GeSnSTe (P21/m)

GeSnSTe was derived from PbSnSTe (P21/m; itself made from PbS by substitution) by replacing Pb by Ge.

How was it computed?
We optimised the atoms and lattice with plane-wave PBEsol in GPAW, keeping the symmetry. For comparison we relaxed it with the machine-learned potential PET-OMAD-S.

Computing times, on virtual CPUs of a shared Intel Xeon server
Method | k-points | One run
PBEsol (GPAW) | 5×9×5 | 3.9 min on 2 CPUs
rMS-RPBEl (VASP) | 5×9×5 | not given
PET-OMAD-S | n/a | under 1 s on 1 CPU
One run is the wall time to compute the 8-atom cell from scratch, at fixed geometry with those k-points, plus any analysis of its bands, orbitals and charges, which differs between methods.

A machine-learned potential finds that this structure, once disturbed, distorts and gains at least 10 meV per atom. The formation energy's elemental references include the S8 molecule.

Where are the atoms?
data_GeSnSTe
_symmetry_space_group_name_H-M 'P21/m'
_symmetry_Int_Tables_number 11
_cell_length_a 6.937
_cell_length_b 4.108
_cell_length_c 7.375
_cell_angle_alpha 90
_cell_angle_beta 109.99
_cell_angle_gamma 90
loop_
_atom_site_label
_atom_site_fract_x
_atom_site_fract_y
_atom_site_fract_z
S1 0.5081 0.25 0.2937
Sn1 0.2765 0.75 0.0211
Te1 0.0001 0.25 0.7431
Ge1 0.2871 0.25 0.4977

Sn has 3 S at 2.94 to 3.16 and 3 Te at 3.00 to 3.07 Å; Ge has 3 S at 2.49 to 2.67 and 3 Te at 2.99 to 3.11 Å.

What is known of its stability?
At 0 K, PET-OMAD-S finds it unstable, with imaginary vibration at the zone centre (down to 47i cm⁻¹).

What does the calculation predict?
Method | Formation energy (eV/atom) | Volume per atom (Å³) | Bulk modulus (GPa)
PBEsol | −0.264 | 24.69 | n/a
PET-OMAD-S | −0.263 | 24.85 | 43

r2SCAN in the program VASP has no result, as it relaxes the crystal to another structure.